Relaxed structures: Ga3Al2AsNP3

Biaxial strain was applied to Ga3Al2AsNP3 in the (001) plane. Positive strain is tensile. Indices refer to the conventional cell of the ordered crystal (C2221). The atoms and the rest of the lattice relaxed, so that the only stress is the imposed one.

Ga3Al2AsNP3 (C2221), +0.5% biaxial strain in the (001) plane, relaxed in r2SCAN (VASP):
{"group": "C222_1", "cell": {"a": 5.34, "b": 26.23, "c": 5.287}, "sites": [["Al", "8c", 0.2068, 0.197, 0.4543], ["As", "4b", 0, 0.3446, 0.25], ["Ga", "4a", 0.2335, 0.5, 0], ["Ga", "8c", 0.2195, 0.1065, 0.0245], ["N", "4b", 0, 0.1526, 0.25], ["P", "4b", 0, 0.0514, 0.75], ["P", "4b", 0, 0.2496, 0.75], ["P", "4b", 0, 0.4449, 0.75]]}

Ga3Al2AsNP3 (C2221), +0.5% biaxial strain in the (001) plane, relaxed in PBEsol (VASP):
{"group": "C222_1", "cell": {"a": 5.335, "b": 26.128, "c": 5.285}, "sites": [["Al", "8c", 0.2058, 0.1968, 0.4526], ["As", "4b", 0, 0.3442, 0.25], ["Ga", "4a", 0.2325, 0.5, 0], ["Ga", "8c", 0.2184, 0.1065, 0.0243], ["N", "4b", 0, 0.1519, 0.25], ["P", "4b", 0, 0.0512, 0.75], ["P", "4b", 0, 0.2495, 0.75], ["P", "4b", 0, 0.4446, 0.75]]}

Ga3Al2AsNP3 (C2221), +1% biaxial strain in the (001) plane, relaxed in r2SCAN (VASP):
{"group": "C222_1", "cell": {"a": 5.367, "b": 26.36, "c": 5.262}, "sites": [["Al", "8c", 0.2069, 0.197, 0.4543], ["As", "4b", 0, 0.3447, 0.25], ["Ga", "4a", 0.2335, 0.5, 0], ["Ga", "8c", 0.2196, 0.1065, 0.0245], ["N", "4b", 0, 0.1526, 0.25], ["P", "4b", 0, 0.0514, 0.75], ["P", "4b", 0, 0.2497, 0.75], ["P", "4b", 0, 0.4449, 0.75]]}

Ga3Al2AsNP3 (C2221), +1% biaxial strain in the (001) plane, relaxed in PBEsol (VASP):
{"group": "C222_1", "cell": {"a": 5.361, "b": 26.258, "c": 5.258}, "sites": [["Al", "8c", 0.2059, 0.1968, 0.4525], ["As", "4b", 0, 0.3443, 0.25], ["Ga", "4a", 0.2325, 0.5, 0], ["Ga", "8c", 0.2184, 0.1065, 0.0245], ["N", "4b", 0, 0.1519, 0.25], ["P", "4b", 0, 0.0512, 0.75], ["P", "4b", 0, 0.2496, 0.75], ["P", "4b", 0, 0.4446, 0.75]]}

Ga3Al2AsNP3 (C2221), +1.5% biaxial strain in the (001) plane, relaxed in r2SCAN (VASP):
{"group": "C222_1", "cell": {"a": 5.393, "b": 26.491, "c": 5.237}, "sites": [["Al", "8c", 0.207, 0.1969, 0.4541], ["As", "4b", 0, 0.3448, 0.25], ["Ga", "4a", 0.2334, 0.5, 0], ["Ga", "8c", 0.2197, 0.1064, 0.0245], ["N", "4b", 0, 0.1526, 0.25], ["P", "4b", 0, 0.0514, 0.75], ["P", "4b", 0, 0.2497, 0.75], ["P", "4b", 0, 0.4449, 0.75]]}

Ga3Al2AsNP3 (C2221), +1.5% biaxial strain in the (001) plane, relaxed in PBEsol (VASP):
{"group": "C222_1", "cell": {"a": 5.388, "b": 26.388, "c": 5.232}, "sites": [["Al", "8c", 0.206, 0.1968, 0.4524], ["As", "4b", 0, 0.3444, 0.25], ["Ga", "4a", 0.2325, 0.5, 0], ["Ga", "8c", 0.2184, 0.1064, 0.0246], ["N", "4b", 0, 0.1519, 0.25], ["P", "4b", 0, 0.0512, 0.75], ["P", "4b", 0, 0.2496, 0.75], ["P", "4b", 0, 0.4447, 0.75]]}

Ga3Al2AsNP3 (C2221), +1.5% biaxial strain in the (001) plane, other dimensions held, relaxed in r2SCAN (VASP):
{"group": "C222_1", "cell": {"a": 5.393, "b": 26.491, "c": 5.314}, "sites": [["Al", "8c", 0.2067, 0.197, 0.4546], ["As", "4b", 0, 0.3447, 0.25], ["Ga", "4a", 0.2339, 0.5, 0], ["Ga", "8c", 0.2201, 0.1065, 0.0247], ["N", "4b", 0, 0.1528, 0.25], ["P", "4b", 0, 0.0515, 0.75], ["P", "4b", 0, 0.2497, 0.75], ["P", "4b", 0, 0.445, 0.75]]}

Ga3Al2AsNP3 (C2221), +1.5% biaxial strain in the (001) plane, other dimensions held, relaxed in PBEsol (VASP):
{"group": "C222_1", "cell": {"a": 5.388, "b": 26.388, "c": 5.31}, "sites": [["Al", "8c", 0.2057, 0.1969, 0.4529], ["As", "4b", 0, 0.3443, 0.25], ["Ga", "4a", 0.2329, 0.5, 0], ["Ga", "8c", 0.2188, 0.1065, 0.0246], ["N", "4b", 0, 0.1521, 0.25], ["P", "4b", 0, 0.0513, 0.75], ["P", "4b", 0, 0.2496, 0.75], ["P", "4b", 0, 0.4448, 0.75]]}
